Relaxed structures from a DFT study of B on Se's site in CdSe (P63mc)

They can include metastable forms and reference structures, such as a clean host or a free molecule. Learned potentials proposed many of the starting structures, and made any amorphous part.

A periodic cell (BCd24Se23, charge -1, net moment 2 μB), relaxed in DD-RSH-CAM:
48
Lattice="8.6326 0 -7.0431 -4.3163 7.476 -7.0431 4.3163 7.476 7.0431" pbc="T T T"
Cd 6.236 8.83 -10.908
Cd 4.306 5.021 -10.606
Se 6.433 8.705 -8.1
Se 4.313 4.966 -7.938
Se 2.184 8.722 -7.915
Cd 2.159 6.222 -7.06
Cd 6.486 6.247 -7.092
Cd 8.552 9.924 -7.096
Cd 0.019 9.961 -7.052
Cd 4.363 2.471 -7.034
Cd 4.357 9.945 -7.021
Cd 8.771 2.336 -6.676
Se 4.347 2.525 -4.385
B 8.651 2.545 -4.382
Se -2.116 6.215 -4.391
Se 2.129 6.247 -4.399
Se 6.483 6.272 -4.426
Se -0.012 9.974 -4.403
Se 4.337 10.008 -4.365
Se 8.656 9.982 -4.423
Se 6.516 13.895 -4.359
Cd 4.323 5.038 -3.557
Cd 4.387 12.54 -3.552
Cd 2.191 1.255 -3.535
Cd 6.716 1.588 -3.529
Cd 8.435 4.639 -3.516
Cd 2.152 8.746 -3.514
Cd 6.508 8.741 -3.506
Cd 10.795 8.665 -3.499
Cd 0.015 4.952 -3.439
Se 2.202 1.196 -0.897
Se 4.277 4.992 -0.887
Se 2.132 8.681 -0.858
Se 6.492 8.708 -0.854
Se -0.024 12.446 -0.868
Se 4.326 12.426 -0.895
Se -0.018 4.838 -0.793
Se 8.628 4.979 -0.84
Se 10.879 8.755 -0.839
Cd 6.454 6.197 0.008
Cd 10.772 6.258 0.029
Cd 4.301 9.935 -0.004
Cd 2.166 13.656 0.005
Cd 2.091 6.178 0.063
Se 4.317 9.946 2.647
Se 2.018 6.15 2.714
Se 6.462 6.224 2.659
Cd 4.259 4.999 3.508

A periodic cell (BCd24Se23, charge -2, net moment 1 μB), relaxed in DD-RSH-CAM:
48
Lattice="8.6326 0 -7.0431 -4.3163 7.476 -7.0431 4.3163 7.476 7.0431" pbc="T T T"
Cd 6.306 9.074 -10.782
Cd 4.357 5.112 -10.59
Se 2.149 8.726 -8.042
Se 6.463 8.678 -7.985
Se 4.319 4.991 -7.919
Cd 2.15 6.273 -7.086
Cd 0.01 9.92 -7.069
Cd 8.561 9.946 -7.057
Cd -2.153 6.237 -6.999
Cd 6.527 6.211 -7.017
Cd 4.302 9.893 -7.046
Cd 6.457 13.711 -6.984
Cd 8.541 2.263 -6.599
Se 4.252 2.544 -4.422
B 8.702 2.512 -4.377
Se 2.153 6.25 -4.413
Se 6.59 6.206 -4.359
Se -2.094 6.347 -4.359
Se 0.111 10.005 -4.413
Se 4.36 9.978 -4.375
Se 8.654 10.052 -4.399
Se 6.497 13.866 -4.345
Cd 6.708 1.667 -3.794
Cd 4.362 5.048 -3.574
Cd 6.535 8.702 -3.552
Cd 4.388 12.509 -3.559
Cd 2.155 1.266 -3.48
Cd -0.014 5.005 -3.457
Cd 2.201 8.727 -3.48
Cd 8.636 4.517 -3.4
Se 2.116 1.244 -0.862
Se 4.269 4.974 -0.896
Se 6.448 8.701 -0.888
Se 10.761 8.693 -0.926
Se 4.306 12.443 -0.89
Se -0.006 12.46 -0.865
Se -0.035 4.793 -0.824
Se 2.123 8.659 -0.828
Se 8.613 4.968 -0.75
Cd 6.424 6.204 0.012
Cd 4.288 9.947 -0.009
Cd 8.625 9.952 -0.024
Cd 2.061 6.121 0.054
Se 4.317 9.989 2.634
Se 2.068 6.184 2.698
Se 6.483 6.251 2.663
Cd 4.292 5.02 3.502
Cd 2.161 8.696 3.475

A periodic cell (BCd24Se23, charge -3), relaxed in DD-RSH-CAM:
48
Lattice="8.6326 0 -7.0431 -4.3163 7.476 -7.0431 4.3163 7.476 7.0431" pbc="T T T"
Cd 4.354 5.06 -10.593
Cd 6.106 8.974 -10.642
Se 4.313 4.962 -7.917
Se 2.09 8.703 -7.921
Se 6.467 8.676 -7.891
Cd 2.152 6.24 -7.055
Cd 4.277 9.942 -7.101
Cd 8.587 9.957 -7.054
Cd 6.5 6.2 -6.988
Cd -2.196 6.279 -7.023
Cd -0.066 9.9 -6.995
Cd 8.61 2.528 -6.574
Se 4.336 2.457 -4.393
B 8.633 2.485 -4.388
Se 2.22 6.222 -4.397
Se -2.119 6.304 -4.39
Se 4.339 9.966 -4.409
Se 8.66 10.014 -4.396
Se 6.464 13.733 -4.354
Se 6.562 6.215 -4.348
Se -0.001 9.936 -4.348
Cd 6.854 1.455 -3.655
Cd 8.727 4.546 -3.641
Cd 0 5.029 -3.55
Cd 6.509 8.701 -3.559
Cd 2.189 1.269 -3.51
Cd 4.4 4.946 -3.55
Cd 2.17 8.736 -3.544
Cd 4.341 12.462 -3.538
Se 2.074 1.268 -0.901
Se -0.027 4.933 -0.93
Se 4.285 4.951 -0.873
Se 8.627 4.986 -0.874
Se 2.14 8.698 -0.876
Se 6.461 8.704 -0.886
Se 10.816 8.726 -0.895
Se -0.023 12.461 -0.884
Se 4.281 12.453 -0.869
Cd 2.091 6.172 0.009
Cd 6.469 6.184 -0.008
Cd 10.745 6.25 0.04
Cd 4.298 9.949 -0.007
Cd 8.66 9.922 0.014
Se 6.472 6.231 2.649
Se 2.145 6.266 2.644
Se 4.335 9.991 2.623
Cd 4.287 4.973 3.479
Cd 2.184 8.728 3.534

A periodic cell (BCd24Se23, charge -1), relaxed in DD-RSH-CAM:
48
Lattice="8.6326 0 -7.0431 -4.3163 7.476 -7.0431 4.3163 7.476 7.0431" pbc="T T T"
Cd 5.96 8.561 -10.853
Cd 2.675 8.959 -10.277
Se 6.406 8.735 -8.085
Se 4.305 4.935 -7.956
Se 2.173 8.727 -7.717
Cd 6.437 6.278 -7.11
Cd 8.563 9.928 -7.103
Cd 4.448 2.46 -6.985
Cd 2.174 6.177 -7.024
Cd -0.045 9.964 -6.981
Cd 4.376 10.025 -6.977
Se -2.149 6.081 -4.456
B 8.623 2.565 -4.436
Se 2.159 6.234 -4.377
Se 6.362 6.34 -4.449
Se 8.66 9.912 -4.425
Se 6.515 13.885 -4.36
Se 4.569 2.447 -4.327
Se -0.238 9.893 -4.344
Se 4.292 10.031 -4.329
Cd 8.314 4.713 -3.773
Cd 2.31 1.25 -3.599
Cd 2.046 8.771 -3.565
Cd 8.57 12.415 -3.589
Cd 0.041 4.928 -3.505
Cd 4.309 4.952 -3.522
Cd 6.475 8.782 -3.46
Cd 4.377 12.564 -3.541
Se 8.648 4.989 -0.984
Se 2.192 1.223 -0.948
Se -0.014 4.993 -0.877
Se 4.286 4.984 -0.854
Se 2.146 8.728 -0.9
Se -0.049 12.449 -0.885
Se 4.327 12.442 -0.888
Se 6.547 8.721 -0.812
Se 11.002 8.812 -0.782
Cd 2.137 13.684 -0.061
Cd 2.119 6.249 0.047
Cd 6.503 6.17 -0.019
Cd 10.753 6.29 0.006
Cd 4.324 9.943 -0.017
Cd 0.294 2.597 0.351
Se 6.435 6.195 2.642
Se 4.38 9.906 2.634
Se 2.004 6.18 2.696
Cd 4.214 4.953 3.487
Cd 2.21 8.675 3.598

A periodic cell (BCd24Se23, net moment 1 μB), relaxed in DD-RSH-CAM:
48
Lattice="8.6326 0 -7.0431 -4.3163 7.476 -7.0431 4.3163 7.476 7.0431" pbc="T T T"
Cd 4.195 5.11 -10.614
Se 4.244 4.956 -7.961
Se 2.226 8.713 -7.961
Se 6.426 8.755 -8.017
Cd 2.115 6.232 -7.064
Cd 6.37 6.289 -7.091
Cd 4.282 2.503 -6.981
Cd 0.053 9.902 -7.039
Cd 4.321 9.984 -6.957
Cd 8.713 2.564 -6.634
B 9.746 3.245 -4.637
Se 4.27 2.503 -4.354
Se -2.236 6.336 -4.393
Se 2.166 6.278 -4.414
Se 6.4 6.299 -4.435
Se 0.282 9.788 -4.411
Se 8.661 10.044 -4.402
Se 6.452 13.987 -4.439
Se 4.439 10.084 -4.314
Cd -2.17 8.917 -3.708
Cd 6.667 1.616 -3.566
Cd -0.031 5.132 -3.576
Cd 7.868 4.273 -3.507
Cd 4.272 5.009 -3.529
Cd 6.559 8.74 -3.452
Cd 0.019 12.218 -3.528
Cd 4.325 12.632 -3.526
Cd 2.136 1.259 -3.421
Cd 2.403 8.694 -3.375
Cd 10.855 9.429 -3.17
Se -0.195 4.899 -0.948
Se 4.279 4.936 -0.867
Se 8.525 4.962 -0.909
Se -0.055 12.429 -0.883
Se 4.257 12.457 -0.872
Se 2.127 1.266 -0.806
Se 6.468 8.696 -0.822
Se 2.15 8.564 -0.731
Se 10.876 8.789 -0.673
Cd 2.002 5.989 -0.051
Cd 10.693 6.18 -0.058
Cd -0.03 9.911 -0.052
Cd 4.285 9.948 -0.025
Cd 2.094 13.711 0.007
Cd 6.417 6.192 0.057
Se 1.798 5.102 2.542
Se 4.377 10.064 2.629
Se 6.354 6.258 2.7

A periodic cell (BCd24Se23, charge +1), relaxed in DD-RSH-CAM:
48
Lattice="8.6326 0 -7.0431 -4.3163 7.476 -7.0431 4.3163 7.476 7.0431" pbc="T T T"
Cd 4.352 5.032 -10.594
Cd 6.335 9.078 -10.5
Cd 1.788 8.453 -10.435
Se 4.254 4.943 -7.952
Se 2.189 8.719 -7.911
Se 6.484 8.732 -7.881
Cd 6.426 6.213 -7.163
Cd 2.124 6.201 -7.063
Cd -2.233 6.344 -7.012
Cd -0.019 9.893 -6.978
Cd 4.359 9.934 -6.977
Cd 8.511 2.703 -6.56
B 9.721 3.218 -4.715
Se 6.372 6.29 -4.481
Se 6.453 13.636 -4.479
Se 4.289 2.492 -4.391
Se 2.244 6.205 -4.429
Se -2.26 6.473 -4.378
Se 0.214 9.753 -4.365
Se 4.387 10.006 -4.351
Se 8.706 9.971 -4.382
Cd -0.067 5.204 -3.724
Cd 6.537 8.761 -3.494
Cd 0.147 12.205 -3.497
Cd 4.247 12.49 -3.498
Cd 2.105 1.324 -3.366
Cd 4.326 4.954 -3.444
Cd 8.353 5.134 -3.383
Cd 2.343 8.628 -3.426
Cd 10.933 9.407 -3.187
Se -0.197 4.899 -1.113
Se 6.455 8.697 -0.867
Se -0.007 12.441 -0.88
Se 4.227 12.498 -0.853
Se 2.023 1.375 -0.76
Se 4.287 4.931 -0.823
Se 8.54 4.971 -0.825
Se 2.161 8.609 -0.782
Se 10.86 8.773 -0.694
Cd 1.951 6.051 -0.232
Cd 10.767 6.196 -0.1
Cd 4.288 9.971 -0.061
Cd 0.029 9.947 -0.007
Cd 8.589 9.947 0.001
Cd 6.374 6.244 0.085
Se 1.997 4.967 2.305
Se 4.401 10.095 2.579
Se 6.399 6.311 2.717

A periodic cell (BCd24Se23, charge +1, net moment 2 μB), relaxed in DD-RSH-CAM:
48
Lattice="8.6326 0 -7.0431 -4.3163 7.476 -7.0431 4.3163 7.476 7.0431" pbc="T T T"
B 4.655 8.564 -11.68
Se 5.716 6.89 -11.645
Cd 2.497 8.67 -10.72
Cd 6.485 9.298 -10.398
Se 2.203 8.724 -8.028
Se 4.294 5.016 -7.922
Se 6.534 8.815 -7.837
Cd 6.478 6.268 -7.178
Cd -2.241 6.41 -7.193
Cd 2.122 6.269 -7.076
Cd 4.365 2.524 -7.027
Cd 4.285 9.903 -6.968
Cd 8.666 2.262 -6.652
Se 6.451 6.292 -4.492
Se 0.094 10.011 -4.458
Se 4.556 2.487 -4.391
Se 2.14 6.205 -4.391
Se 6.238 13.624 -4.391
Se 4.286 9.923 -4.34
Se 8.723 9.999 -4.322
Cd 2.348 1.256 -3.612
Cd 4.359 4.979 -3.546
Cd 6.512 8.774 -3.523
Cd 0.046 12.457 -3.496
Cd 8.409 12.475 -3.507
Cd 8.608 5.461 -3.364
Cd 2.141 8.67 -3.449
Cd 4.157 12.394 -3.427
Cd 0.484 4.626 -3.172
Se 2.186 1.407 -0.986
Se 8.593 4.93 -0.853
Se 4.31 5.027 -0.905
Se 6.512 8.763 -0.874
Se -0.04 12.485 -0.871
Se 2.15 8.708 -0.825
Se 10.822 8.718 -0.834
Se 4.23 12.513 -0.785
Se -0.011 4.803 -0.644
Cd 4.385 2.515 -0.084
Cd 4.327 9.991 -0.052
Cd 2.142 6.215 0.01
Cd 10.74 6.228 0.032
Cd 6.455 6.268 -0.013
Cd 0.072 10.041 0.093
Se 6.446 6.255 2.62
Se 4.399 9.903 2.603
Se 2.209 6.229 2.655
Cd 2.259 8.729 3.592

A periodic cell (BCd24Se23, charge +1, atomic moments summing to 1.1 μB), relaxed in r2SCAN+rVV10:
48
Lattice="8.6326 0 -7.0431 -4.3163 7.476 -7.0431 4.3163 7.476 7.0431" pbc="T T T"
Cd 4.338 4.991 -10.539
Se 2.134 8.754 -8.056
Se 4.284 4.882 -7.906
Se 6.401 8.657 -7.809
Cd 6.525 6.069 -7.192
Cd -2.148 6.25 -7.069
Cd 2.198 6.286 -7.124
Cd 8.604 9.96 -7.081
Cd 4.197 9.969 -7.014
Cd 6.55 13.771 -6.913
Cd 8.454 2.662 -6.651
B 7.606 3.54 -4.645
Se 6.685 5.315 -4.592
Se 2.244 6.309 -4.477
Se 0.022 10.016 -4.457
Se -2.114 6.186 -4.407
Se 8.684 9.967 -4.431
Se 4.28 10.081 -4.378
Se 4.098 2.319 -4.314
Se 6.602 13.932 -4.288
Cd 6.636 1.636 -3.703
Cd 4.214 4.83 -3.564
Cd 0.13 4.962 -3.634
Cd 2.173 8.757 -3.501
Cd 0.12 12.488 -3.488
Cd 4.424 12.647 -3.528
Cd 10.789 8.733 -3.381
Cd 6.476 9.147 -3.406
Cd 9.18 4.668 -3.33
Cd -1.672 8.466 -3.294
Se 0.109 4.958 -0.998
Se 4.318 4.959 -0.922
Se 2.122 8.706 -0.881
Se 6.406 8.65 -0.903
Se -0.003 12.458 -0.851
Se 4.328 12.492 -0.883
Se 8.745 4.989 -0.775
Se 10.755 8.769 -0.775
Se 1.929 1.321 -0.691
Cd 4.25 2.439 -0.115
Cd 6.482 6.145 -0.052
Cd 4.281 9.977 -0.061
Cd 2.184 6.217 0.007
Cd 8.523 9.887 0.113
Se 2.291 6.28 2.649
Se 6.524 6.259 2.606
Se 4.237 9.956 2.584
Cd 6.241 8.675 3.7
